Relaxed structures: HfSnSe4

Biaxial strain was applied to HfSnSe4 in the (0001) plane. Positive strain is tensile. The atoms and the rest of the lattice relaxed, so that the only stress is the imposed one.

HfSnSe4 (P-3m1), relaxed in LDA (GPAW):
{"group": "P-3m1", "cell": {"a": 3.728, "c": 11.975}, "sites": [["Hf", "1a", 0, 0, 0], ["Se", "2d", "1/3", "2/3", 0.3669], ["Se", "2d", "1/3", "2/3", 0.8712], ["Sn", "1b", 0, 0, 0.5]]}

HfSnSe4 (P-3m1), relaxed in r2SCAN+rVV10 (VASP):
{"group": "P-3m1", "cell": {"a": 3.787, "c": 12.486}, "sites": [["Hf", "1a", 0, 0, 0], ["Se", "2d", "1/3", "2/3", 0.3728], ["Se", "2d", "1/3", "2/3", 0.8767], ["Sn", "1b", 0, 0, 0.5]]}

HfSnSe4 (P-3m1), relaxed in optB88-vdW (CP2K):
{"group": "P-3m1", "cell": {"a": 3.847, "c": 12.521}, "sites": [["Hf", "1a", 0, 0, 0], ["Se", "2d", "1/3", "2/3", 0.3697], ["Se", "2d", "1/3", "2/3", 0.8765], ["Sn", "1b", 0, 0, 0.5]]}

HfSnSe4 (P-3m1), -1% biaxial strain in the (0001) plane, relaxed in r2SCAN+D3(BJ) (VASP):
{"group": "P-3m1", "cell": {"a": 3.747, "c": 12.519}, "sites": [["Hf", "1a", 0, 0, 0], ["Se", "2d", "1/3", "2/3", 0.3723], ["Se", "2d", "1/3", "2/3", 0.876], ["Sn", "1b", 0, 0, 0.5]]}

HfSnSe4 (P-3m1), -1% biaxial strain in the (0001) plane, relaxed in rev-vdW-DF2 (VASP):
{"group": "P-3m1", "cell": {"a": 3.76, "c": 12.427}, "sites": [["Hf", "1a", 0, 0, 0], ["Se", "2d", "1/3", "2/3", 0.3687], ["Se", "2d", "1/3", "2/3", 0.8736], ["Sn", "1b", 0, 0, 0.5]]}

HfSnSe4 (P-3m1), -1% biaxial strain in the (0001) plane, relaxed in LDA (GPAW):
{"group": "P-3m1", "cell": {"a": 3.691, "c": 12.05}, "sites": [["Hf", "1a", 0, 0, 0], ["Se", "2d", "1/3", "2/3", 0.3667], ["Se", "2d", "1/3", "2/3", 0.8706], ["Sn", "1b", 0, 0, 0.5]]}

HfSnSe4 (P-3m1), -1% biaxial strain in the (0001) plane, relaxed in r2SCAN+rVV10 (VASP):
{"group": "P-3m1", "cell": {"a": 3.749, "c": 12.561}, "sites": [["Hf", "1a", 0, 0, 0], ["Se", "2d", "1/3", "2/3", 0.3726], ["Se", "2d", "1/3", "2/3", 0.8761], ["Sn", "1b", 0, 0, 0.5]]}

HfSnSe4 (P-3m1), -1% biaxial strain in the (0001) plane, relaxed in optB88-vdW (CP2K):
{"group": "P-3m1", "cell": {"a": 3.809, "c": 12.606}, "sites": [["Hf", "1a", 0, 0, 0], ["Se", "2d", "1/3", "2/3", 0.3697], ["Se", "2d", "1/3", "2/3", 0.8761], ["Sn", "1b", 0, 0, 0.5]]}

HfSnSe4 (P-3m1), +1% biaxial strain in the (0001) plane, relaxed in r2SCAN+D3(BJ) (VASP):
{"group": "P-3m1", "cell": {"a": 3.823, "c": 12.377}, "sites": [["Hf", "1a", 0, 0, 0], ["Se", "2d", "1/3", "2/3", 0.3728], ["Se", "2d", "1/3", "2/3", 0.8772], ["Sn", "1b", 0, 0, 0.5]]}

HfSnSe4 (P-3m1), +1% biaxial strain in the (0001) plane, relaxed in rev-vdW-DF2 (VASP):
{"group": "P-3m1", "cell": {"a": 3.836, "c": 12.274}, "sites": [["Hf", "1a", 0, 0, 0], ["Se", "2d", "1/3", "2/3", 0.369], ["Se", "2d", "1/3", "2/3", 0.8748], ["Sn", "1b", 0, 0, 0.5]]}

HfSnSe4 (P-3m1), +1% biaxial strain in the (0001) plane, relaxed in LDA (GPAW):
{"group": "P-3m1", "cell": {"a": 3.766, "c": 11.897}, "sites": [["Hf", "1a", 0, 0, 0], ["Se", "2d", "1/3", "2/3", 0.3671], ["Se", "2d", "1/3", "2/3", 0.8718], ["Sn", "1b", 0, 0, 0.5]]}

HfSnSe4 (P-3m1), +1% biaxial strain in the (0001) plane, relaxed in r2SCAN+rVV10 (VASP):
{"group": "P-3m1", "cell": {"a": 3.825, "c": 12.409}, "sites": [["Hf", "1a", 0, 0, 0], ["Se", "2d", "1/3", "2/3", 0.373], ["Se", "2d", "1/3", "2/3", 0.8773], ["Sn", "1b", 0, 0, 0.5]]}

HfSnSe4 (P-3m1), +1% biaxial strain in the (0001) plane, relaxed in optB88-vdW (CP2K):
{"group": "P-3m1", "cell": {"a": 3.886, "c": 12.437}, "sites": [["Hf", "1a", 0, 0, 0], ["Se", "2d", "1/3", "2/3", 0.3697], ["Se", "2d", "1/3", "2/3", 0.8771], ["Sn", "1b", 0, 0, 0.5]]}

HfSnSe4 (P-3m1), +2% biaxial strain in the (0001) plane, relaxed in r2SCAN+D3(BJ) (VASP):
{"group": "P-3m1", "cell": {"a": 3.86, "c": 12.301}, "sites": [["Hf", "1a", 0, 0, 0], ["Se", "2d", "1/3", "2/3", 0.373], ["Se", "2d", "1/3", "2/3", 0.8779], ["Sn", "1b", 0, 0, 0.5]]}

HfSnSe4 (P-3m1), +2% biaxial strain in the (0001) plane, relaxed in rev-vdW-DF2 (VASP):
{"group": "P-3m1", "cell": {"a": 3.874, "c": 12.192}, "sites": [["Hf", "1a", 0, 0, 0], ["Se", "2d", "1/3", "2/3", 0.3692], ["Se", "2d", "1/3", "2/3", 0.8754], ["Sn", "1b", 0, 0, 0.5]]}

HfSnSe4 (P-3m1), +2% biaxial strain in the (0001) plane, relaxed in LDA (GPAW):
{"group": "P-3m1", "cell": {"a": 3.803, "c": 11.815}, "sites": [["Hf", "1a", 0, 0, 0], ["Se", "2d", "1/3", "2/3", 0.3672], ["Se", "2d", "1/3", "2/3", 0.8724], ["Sn", "1b", 0, 0, 0.5]]}

HfSnSe4 (P-3m1), +2% biaxial strain in the (0001) plane, relaxed in r2SCAN+rVV10 (VASP):
{"group": "P-3m1", "cell": {"a": 3.863, "c": 12.328}, "sites": [["Hf", "1a", 0, 0, 0], ["Se", "2d", "1/3", "2/3", 0.3732], ["Se", "2d", "1/3", "2/3", 0.8778], ["Sn", "1b", 0, 0, 0.5]]}

HfSnSe4 (P-3m1), +2% biaxial strain in the (0001) plane, relaxed in optB88-vdW (CP2K):
{"group": "P-3m1", "cell": {"a": 3.924, "c": 12.344}, "sites": [["Hf", "1a", 0, 0, 0], ["Se", "2d", "1/3", "2/3", 0.3696], ["Se", "2d", "1/3", "2/3", 0.8775], ["Sn", "1b", 0, 0, 0.5]]}

HfSnSe4 (P-3m1), +2% biaxial strain in the (0001) plane, other dimensions held, relaxed in r2SCAN+D3(BJ) (VASP):
{"group": "P-3m1", "cell": {"a": 3.86, "c": 12.447}, "sites": [["Hf", "1a", 0, 0, 0], ["Se", "2d", "1/3", "2/3", 0.3743], ["Se", "2d", "1/3", "2/3", 0.8791], ["Sn", "1b", 0, 0, 0.5]]}

HfSnSe4 (P-3m1), +2% biaxial strain in the (0001) plane, other dimensions held, relaxed in rev-vdW-DF2 (VASP):
{"group": "P-3m1", "cell": {"a": 3.874, "c": 12.364}, "sites": [["Hf", "1a", 0, 0, 0], ["Se", "2d", "1/3", "2/3", 0.3707], ["Se", "2d", "1/3", "2/3", 0.8769], ["Sn", "1b", 0, 0, 0.5]]}

HfSnSe4 (P-3m1), +2% biaxial strain in the (0001) plane, other dimensions held, relaxed in LDA (GPAW):
{"group": "P-3m1", "cell": {"a": 3.803, "c": 11.978}, "sites": [["Hf", "1a", 0, 0, 0], ["Se", "2d", "1/3", "2/3", 0.3688], ["Se", "2d", "1/3", "2/3", 0.874], ["Sn", "1b", 0, 0, 0.5]]}

HfSnSe4 (P-3m1), +2% biaxial strain in the (0001) plane, other dimensions held, relaxed in r2SCAN+rVV10 (VASP):
{"group": "P-3m1", "cell": {"a": 3.863, "c": 12.484}, "sites": [["Hf", "1a", 0, 0, 0], ["Se", "2d", "1/3", "2/3", 0.3746], ["Se", "2d", "1/3", "2/3", 0.8792], ["Sn", "1b", 0, 0, 0.5]]}

HfSnSe4 (P-3m1), +2% biaxial strain in the (0001) plane, other dimensions held, relaxed in optB88-vdW (CP2K):
{"group": "P-3m1", "cell": {"a": 3.924, "c": 12.52}, "sites": [["Hf", "1a", 0, 0, 0], ["Se", "2d", "1/3", "2/3", 0.3711], ["Se", "2d", "1/3", "2/3", 0.879], ["Sn", "1b", 0, 0, 0.5]]}
